Relaxed structures: TiSnS4

In TiSnS4, one S atom in 16 (next to 3 Ti) was replaced by P, Cl or Se. All runs used one cell of 24 atoms, in which the atoms and the lattice relaxed.

P substituting for S (next to 3 Ti) in TiSnS4 (P-3m1), 1 in 16, relaxed in PBE+D3(BJ) (VASP):
{"group": "P3m1", "cell": {"a": 7.076, "c": 11.081}, "sites": [["P", "1a", 0, 0, 0.3722], ["S", "1a", 0, 0, 0.8645], ["S", "1b", "1/3", "2/3", 0.1384], ["S", "1b", "1/3", "2/3", 0.6205], ["S", "3d", 0.3317, 0.1659, 0.14], ["S", "3d", 0.3334, 0.1667, 0.6201], ["S", "3d", 0.5003, 0.0006, 0.8645], ["S", "3d", 0.501, 0.0019, 0.3766], ["Sn", "1c", "2/3", "1/3", 0.0027], ["Sn", "3d", 0.1666, 0.3333, 0.0016], ["Ti", "1c", "2/3", "1/3", 0.4968], ["Ti", "3d", 0.1657, 0.3314, 0.4988]]}

Cl substituting for S (next to 3 Ti) in TiSnS4 (P-3m1), 1 in 16, spin-polarized, relaxed in PBE+D3(BJ) (VASP):
{"group": "P3m1", "cell": {"a": 7.066, "c": 11.399}, "sites": [["Cl", "1a", 0, 0, 0.3757], ["S", "1a", 0, 0, 0.8646], ["S", "1b", "1/3", "2/3", 0.1322], ["S", "1b", "1/3", "2/3", 0.626], ["S", "3d", 0.0019, 0.501, 0.3822], ["S", "3d", 0.3292, 0.1646, 0.6192], ["S", "3d", 0.3341, 0.167, 0.132], ["S", "3d", 0.5, 0.0001, 0.8644], ["Sn", "1c", "2/3", "1/3", 0.9979], ["Sn", "3d", 0.1667, 0.3334, 0.9983], ["Ti", "1c", "2/3", "1/3", 0.5072], ["Ti", "3d", 0.1744, 0.3488, 0.5026]]}

Se substituting for S (next to 3 Ti) in TiSnS4 (P-3m1), 1 in 16, relaxed in PBE+D3(BJ) (VASP):
{"group": "P3m1", "cell": {"a": 7.08, "c": 11.395}, "sites": [["S", "1a", 0, 0, 0.8664], ["S", "1b", "1/3", "2/3", 0.1335], ["S", "1b", "1/3", "2/3", 0.6213], ["S", "3d", 0.0002, 0.5001, 0.3833], ["S", "3d", 0.0021, 0.501, 0.8651], ["S", "3d", 0.3324, 0.1662, 0.6205], ["S", "3d", 0.336, 0.168, 0.1322], ["Se", "1a", 0, 0, 0.3673], ["Sn", "1c", "2/3", "1/3", 0.9965], ["Sn", "3d", 0.1667, 0.3334, 0.9998], ["Ti", "1c", "2/3", "1/3", 0.4943], ["Ti", "3d", 0.1669, 0.3337, 0.506]]}
